Relaxed structures: Co2AlSi2

In Co2AlSi2, every Si atom was replaced by Ga, Sn or Pb. Each began in the structure of Co2AlSi2, and the atoms and the lattice relaxed within its symmetry.

Co2AlSi2 (P-3m1), relaxed in LDA (VASP):
{"group": "P-3m1", "cell": {"a": 3.868, "c": 4.559}, "sites": [["Al", "1a", 0, 0, 0], ["Co", "2d", "1/3", "2/3", 0.1617], ["Si", "2d", "1/3", "2/3", 0.6526]]}

Co2AlSi2 (P-3m1), relaxed in MS0 (VASP):
{"group": "P-3m1", "cell": {"a": 3.891, "c": 4.574}, "sites": [["Al", "1a", 0, 0, 0], ["Co", "2d", "1/3", "2/3", 0.1606], ["Si", "2d", "1/3", "2/3", 0.6519]]}

Co2AlSi2 (P-3m1), relaxed in r2SCAN+rVV10 (our DFT code):
{"group": "P-3m1", "cell": {"a": 3.886, "c": 4.578}, "sites": [["Al", "1a", 0, 0, 0], ["Co", "2d", "1/3", "2/3", 0.1616], ["Si", "2d", "1/3", "2/3", 0.6517]]}

Co2AlSi2 (P-3m1), relaxed in HSE06 (our DFT code):
{"group": "P-3m1", "cell": {"a": 3.875, "c": 4.562}, "sites": [["Al", "1a", 0, 0, 0], ["Co", "2d", "1/3", "2/3", 0.1612], ["Si", "2d", "1/3", "2/3", 0.6513]]}

Co2AlGa2 (P-3m1), relaxed in PBEsol (our DFT code):
{"group": "P-3m1", "cell": {"a": 3.984, "c": 4.815}, "sites": [["Al", "1a", 0, 0, 0], ["Co", "2d", "1/3", "2/3", 0.1405], ["Ga", "2d", "1/3", "2/3", 0.6418]]}

Co2AlGa2 (P-3m1), relaxed in LDA (VASP):
{"group": "P-3m1", "cell": {"a": 3.946, "c": 4.768}, "sites": [["Al", "1a", 0, 0, 0], ["Co", "2d", "1/3", "2/3", 0.1415], ["Ga", "2d", "1/3", "2/3", 0.6423]]}

Co2AlGa2 (P-3m1), relaxed in MS0 (VASP):
{"group": "P-3m1", "cell": {"a": 3.97, "c": 4.798}, "sites": [["Al", "1a", 0, 0, 0], ["Co", "2d", "1/3", "2/3", 0.1411], ["Ga", "2d", "1/3", "2/3", 0.6432]]}

Co2AlGa2 (P-3m1), relaxed in r2SCAN+rVV10 (our DFT code):
{"group": "P-3m1", "cell": {"a": 3.98, "c": 4.812}, "sites": [["Al", "1a", 0, 0, 0], ["Co", "2d", "1/3", "2/3", 0.1405], ["Ga", "2d", "1/3", "2/3", 0.6418]]}

Co2AlGa2 (P-3m1), relaxed in HSE06 (our DFT code):
{"group": "P-3m1", "cell": {"a": 3.97, "c": 4.834}, "sites": [["Al", "1a", 0, 0, 0], ["Co", "2d", "1/3", "2/3", 0.1409], ["Ga", "2d", "1/3", "2/3", 0.6441]]}

Co2AlSn2 (P-3m1), relaxed in PBEsol (our DFT code):
{"group": "P-3m1", "cell": {"a": 4.172, "c": 5.203}, "sites": [["Al", "1a", 0, 0, 0], ["Co", "2d", "1/3", "2/3", 0.1483], ["Sn", "2d", "1/3", "2/3", 0.6622]]}

Co2AlSn2 (P-3m1), relaxed in LDA (VASP):
{"group": "P-3m1", "cell": {"a": 4.142, "c": 5.169}, "sites": [["Al", "1a", 0, 0, 0], ["Co", "2d", "1/3", "2/3", 0.1485], ["Sn", "2d", "1/3", "2/3", 0.6632]]}

Co2AlSn2 (P-3m1), relaxed in MS0 (VASP):
{"group": "P-3m1", "cell": {"a": 4.16, "c": 5.194}, "sites": [["Al", "1a", 0, 0, 0], ["Co", "2d", "1/3", "2/3", 0.1479], ["Sn", "2d", "1/3", "2/3", 0.6623]]}

Co2AlSn2 (P-3m1), relaxed in r2SCAN+rVV10 (our DFT code):
{"group": "P-3m1", "cell": {"a": 4.169, "c": 5.205}, "sites": [["Al", "1a", 0, 0, 0], ["Co", "2d", "1/3", "2/3", 0.1486], ["Sn", "2d", "1/3", "2/3", 0.6626]]}

Co2AlSn2 (P-3m1), relaxed in HSE06 (our DFT code):
{"group": "P-3m1", "cell": {"a": 4.151, "c": 5.202}, "sites": [["Al", "1a", 0, 0, 0], ["Co", "2d", "1/3", "2/3", 0.1478], ["Sn", "2d", "1/3", "2/3", 0.6626]]}

Co2AlPb2 (P-3m1), relaxed in r2SCAN (our DFT code):
{"group": "P-3m1", "cell": {"a": 4.032, "c": 6.96}, "sites": [["Al", "1a", 0, 0, 0], ["Co", "2d", "1/3", "2/3", 0.0926], ["Pb", "2d", "1/3", "2/3", 0.6996]]}

Co2AlPb2 (P-3m1), relaxed in PBEsol (our DFT code):
{"group": "P-3m1", "cell": {"a": 4.024, "c": 6.746}, "sites": [["Al", "1a", 0, 0, 0], ["Co", "2d", "1/3", "2/3", 0.094], ["Pb", "2d", "1/3", "2/3", 0.6893]]}

Co2AlPb2 (P-3m1), relaxed in MS0 (VASP):
{"group": "P-3m1", "cell": {"a": 4.023, "c": 6.621}, "sites": [["Al", "1a", 0, 0, 0], ["Co", "2d", "1/3", "2/3", 0.1059], ["Pb", "2d", "1/3", "2/3", 0.6899]]}

Co2AlPb2 (P-3m1), relaxed in r2SCAN+rVV10 (our DFT code):
{"group": "P-3m1", "cell": {"a": 4.023, "c": 6.788}, "sites": [["Al", "1a", 0, 0, 0], ["Co", "2d", "1/3", "2/3", 0.0962], ["Pb", "2d", "1/3", "2/3", 0.6937]]}

Co2AlPb2 (P-3m1), relaxed in HSE06 (our DFT code):
{"group": "P-3m1", "cell": {"a": 4.005, "c": 6.658}, "sites": [["Al", "1a", 0, 0, 0], ["Co", "2d", "1/3", "2/3", 0.1084], ["Pb", "2d", "1/3", "2/3", 0.6916]]}

Co2AlGa2 (P-3m1), held on the lattice of Co2AlSi2, relaxed in r2SCAN (our DFT code):
{"group": "P-3m1", "cell": {"a": 3.893, "c": 4.583}, "sites": [["Al", "1a", 0, 0, 0], ["Co", "2d", "1/3", "2/3", 0.1417], ["Ga", "2d", "1/3", "2/3", 0.641]]}

Co2AlGa2 (P-3m1), held on the lattice of Co2AlSi2, relaxed in PBEsol (our DFT code):
{"group": "P-3m1", "cell": {"a": 3.895, "c": 4.582}, "sites": [["Al", "1a", 0, 0, 0], ["Co", "2d", "1/3", "2/3", 0.1416], ["Ga", "2d", "1/3", "2/3", 0.6409]]}

Co2AlGa2 (P-3m1), held on the lattice of Co2AlSi2, relaxed in LDA (VASP):
{"group": "P-3m1", "cell": {"a": 3.868, "c": 4.559}, "sites": [["Al", "1a", 0, 0, 0], ["Co", "2d", "1/3", "2/3", 0.1424], ["Ga", "2d", "1/3", "2/3", 0.6414]]}

Co2AlGa2 (P-3m1), held on the lattice of Co2AlSi2, relaxed in MS0 (VASP):
{"group": "P-3m1", "cell": {"a": 3.891, "c": 4.574}, "sites": [["Al", "1a", 0, 0, 0], ["Co", "2d", "1/3", "2/3", 0.1415], ["Ga", "2d", "1/3", "2/3", 0.6407]]}

Co2AlGa2 (P-3m1), held on the lattice of Co2AlSi2, relaxed in r2SCAN+rVV10 (our DFT code):
{"group": "P-3m1", "cell": {"a": 3.886, "c": 4.578}, "sites": [["Al", "1a", 0, 0, 0], ["Co", "2d", "1/3", "2/3", 0.1417], ["Ga", "2d", "1/3", "2/3", 0.6409]]}

Co2AlGa2 (P-3m1), held on the lattice of Co2AlSi2, relaxed in HSE06 (our DFT code):
{"group": "P-3m1", "cell": {"a": 3.874, "c": 4.562}, "sites": [["Al", "1a", 0, 0, 0], ["Co", "2d", "1/3", "2/3", 0.1424], ["Ga", "2d", "1/3", "2/3", 0.6426]]}
